Relaxed structures: ZnGaAlS4

In ZnGaAlS4, every Ga atom was replaced by B, In or Tl. Each began in the structure of ZnGaAlS4, and the atoms and the lattice relaxed within its symmetry.

ZnGaAlS4 (I-4), relaxed in r2SCAN:
{"group": "I-4", "cell": {"a": 5.31, "c": 10.387}, "sites": [["Al", "2b", 0, 0, 0.5], ["Ga", "2d", 0, 0.5, 0.75], ["S", "8g", 0.2406, 0.2467, 0.3716], ["Zn", "2a", 0, 0, 0]]}

ZnGaAlS4 (I-4), relaxed in PBEsol:
{"group": "I-4", "cell": {"a": 5.256, "c": 10.342}, "sites": [["Al", "2b", 0, 0, 0.5], ["Ga", "2d", 0, 0.5, 0.75], ["S", "8g", 0.2368, 0.2532, 0.3696], ["Zn", "2a", 0, 0, 0]]}

ZnBAlS4 (I-4), relaxed in r2SCAN:
{"group": "I-4", "cell": {"a": 5.35, "c": 9.161}, "sites": [["Al", "2b", 0, 0, 0.5], ["B", "2d", 0, 0.5, 0.75], ["S", "8g", 0.2131, 0.7236, 0.6401], ["Zn", "2a", 0, 0, 0]]}

ZnBAlS4 (I-4), relaxed in PBEsol:
{"group": "I-4", "cell": {"a": 5.311, "c": 9.109}, "sites": [["Al", "2b", 0, 0, 0.5], ["B", "2d", 0, 0.5, 0.75], ["S", "8g", 0.217, 0.7246, 0.6423], ["Zn", "2a", 0, 0, 0]]}

ZnInAlS4 (I-4), relaxed in r2SCAN:
{"group": "I-4", "cell": {"a": 5.32, "c": 11.069}, "sites": [["Al", "2b", 0, 0, 0.5], ["In", "2d", 0, 0.5, 0.75], ["S", "8g", 0.2256, 0.2606, 0.3795], ["Zn", "2a", 0, 0, 0]]}

ZnInAlS4 (I-4), relaxed in PBEsol:
{"group": "I-4", "cell": {"a": 5.269, "c": 10.965}, "sites": [["Al", "2b", 0, 0, 0.5], ["In", "2d", 0, 0.5, 0.75], ["S", "8g", 0.2215, 0.2673, 0.3775], ["Zn", "2a", 0, 0, 0]]}

ZnTlAlS4 (I-4), relaxed in PBEsol:
{"group": "I-4", "cell": {"a": 5.269, "c": 11.17}, "sites": [["Al", "2b", 0, 0, 0.5], ["S", "8g", 0.215, 0.2741, 0.3803], ["Tl", "2d", 0, 0.5, 0.75], ["Zn", "2a", 0, 0, 0]]}

ZnInAlS4 (I-4), held on the lattice of ZnGaAlS4, relaxed in r2SCAN:
{"group": "I-4", "cell": {"a": 5.31, "c": 10.388}, "sites": [["Al", "2b", 0, 0, 0.5], ["In", "2d", 0, 0.5, 0.75], ["S", "8g", 0.2182, 0.2686, 0.3754], ["Zn", "2a", 0, 0, 0]]}

ZnInAlS4 (I-4), held on the lattice of ZnGaAlS4, relaxed in PBEsol:
{"group": "I-4", "cell": {"a": 5.256, "c": 10.342}, "sites": [["Al", "2b", 0, 0, 0.5], ["In", "2d", 0, 0.5, 0.75], ["S", "8g", 0.2143, 0.275, 0.3734], ["Zn", "2a", 0, 0, 0]]}
